SrMgPtGe2 (I-4m2)

The starting structure is a calculated one from the Alexandria database (agm005015805).

How was it computed?
The geometry is from r2SCAN (our DFT code, 500 eV cutoff) under symmetry constraints. Values from the hybrid HSE06 (our DFT code) follow a separate relaxation.

Computing times, on virtual CPUs of a shared Intel Xeon server
Method | k-points | One run
r2SCAN (our DFT code) | 9×9×9 | 69 s on 1 CPU
r2SCAN+SOC (our DFT code) | 9×9×9 | 3.4 min on 12 CPUs
HSE06 (our DFT code) | 7×7×7 | 2 min on 4 CPUs
One run is the wall time to compute the 5-atom cell from scratch, at fixed geometry with those k-points, plus any analysis of its bands, orbitals and charges, which differs between methods.

The plasma energy is the unscreened one, from the bands' slopes on the Fermi surface, which was sampled on a fine grid of its own, and not on the k-mesh. It is not the plasmon's energy, which is shifted by transitions between bands. Among metals that have been measured, Drude fits to optical data mostly come within 10% of such values for simple and noble metals. They are up to about 40% lower for transition metals and their compounds, and lower still for strongly correlated ones. The mean over directions is a root mean square. Spin-orbit coupling can matter with Pt: in tests on metals with 5d elements, it lowered the plasma energy by 5% typically and 17% at most. The resistivity is only the part that phonons cause in a perfect, ordered crystal, by the Boltzmann equation with harmonic phonons and no thermal expansion. In tests, half of 74 compounds measured 1.1 to 2 times r2SCAN's value, or 1.2 to 2.1 times PBEsol's, in part from their defects. A quarter measured more, carbides often several times as much, and a few about a third less than was computed. Spin-orbit coupling is left out, and can matter with Pt: in tests with Ta, W, Re, Ir and Pt, leaving it out put the resistivity 4 to 36% low. The mean over directions is the inverse of the mean conductivity, and is near a polycrystal's value. HSE06 tends to make a metal's bands too wide and its moments too large, so a GGA is often nearer to measurement.

Where are the atoms?
The crystal is tetragonal (I-4m2). Its primitive cell in POSCAR format:
SrMgPtGe2
1.0
-4.2902 0 0
0 4.2902 0
2.1451 -2.1451 -5.5655
Mg Ge Sr Pt
1 2 1 1
Direct
0.25 0.75 0.5
0.6142 0.6142 0.2284
0.3858 0.3858 0.7716
0 0 0
0.75 0.25 0.5

What does the calculation predict?
Property | Method and value
Formation energy (eV/atom) | r2SCAN gives −0.703, HSE06 gives −0.688
Volume per atom (Å³) | r2SCAN gives 20.49, HSE06 gives 20.45
Resistivity from phonons at 300 K (mean over directions), in μΩ cm | r2SCAN gives 19.5
Drude plasma energy (mean over directions), in eV | r2SCAN gives 4.22

It has no band gap in r2SCAN, and the states at the Fermi level are mainly Ge p and Pt d. It has none in HSE06 either. Local-orbital optB88-vdW in the program CP2K has no result, as it failed a test of convergence.

What is known of its stability?
At 0 K, r2SCAN finds no imaginary vibration in a supercell of 135 atoms.